Computed properties of Ba7SrZn4S12 (Pm)

This crystal was derived from Sr2ZnS3 (Pnma) by replacing 87.5% of the Sr by Ba in an ordered pattern.

Method
We optimised the atoms and lattice with plane-wave PBE in VASP, keeping the symmetry. We then ran the hybrid PBE0@PBE (GPAW) on the result. For comparison we relaxed it with the machine-learned potential PET-MAD-S 1.6+D3(BJ).

Computing times, on virtual CPUs of a shared server
Method | k-points | One run
PBE (VASP) | 3×5×1 | not given
PBE0@PBE (GPAW) | 1×3×1 | 1.8 min on 6 CPUs
PET-MAD-S 1.6+D3(BJ) | n/a | under 1 s on 1 CPU
One run is the wall time to compute the 24-atom cell from scratch, at fixed geometry with those k-points, plus any analysis of its bands, orbitals and charges, which differs between methods.

The formation energy's elemental references include the S8 molecule.

Structure
The crystal is monoclinic (Pm). Its primitive cell in POSCAR format:
Ba7SrZn4S12
1.0
8.86 0 -0.0141
0 4.2573 0
-0.0273 0 17.1966
S Zn Ba Sr
12 4 7 1
Direct
0.6793 0.75 0.2286
0.3326 0.25 0.7724
0.8113 0.25 0.7295
0.1797 0.75 0.2714
0.0055 0.25 0.1011
0.9927 0.75 0.8979
0.4963 0.75 0.6048
0.507 0.25 0.3989
0.8713 0.75 0.4282
0.1304 0.25 0.5745
0.6254 0.25 0.9235
0.3699 0.75 0.0722
0.6354 0.75 0.3646
0.3678 0.25 0.6366
0.8618 0.25 0.8641
0.1335 0.75 0.135
0.7449 0.75 0.041
0.2534 0.25 0.9555
0.7525 0.25 0.5441
0.2488 0.75 0.4576
0.9184 0.25 0.2863
0.0823 0.75 0.716
0.4178 0.25 0.2134
0.5819 0.75 0.7829

Stability
At 0 K, PET-MAD-S 1.6+D3(BJ) finds no imaginary vibration in a supercell of 48 atoms.

Properties
Method | Band gap (eV) | Formation energy (eV/atom) | Volume per atom (Å³) | Bulk modulus (GPa)
PBE | 2.13 | −1.657 | 27.03 | n/a
PBE0@PBE | 3.83 | n/a | n/a | n/a
PET-MAD-S 1.6+D3(BJ) | n/a | −2.078 | 25.91 | 47

In PBE the gap is direct; the valence edge is mainly S p.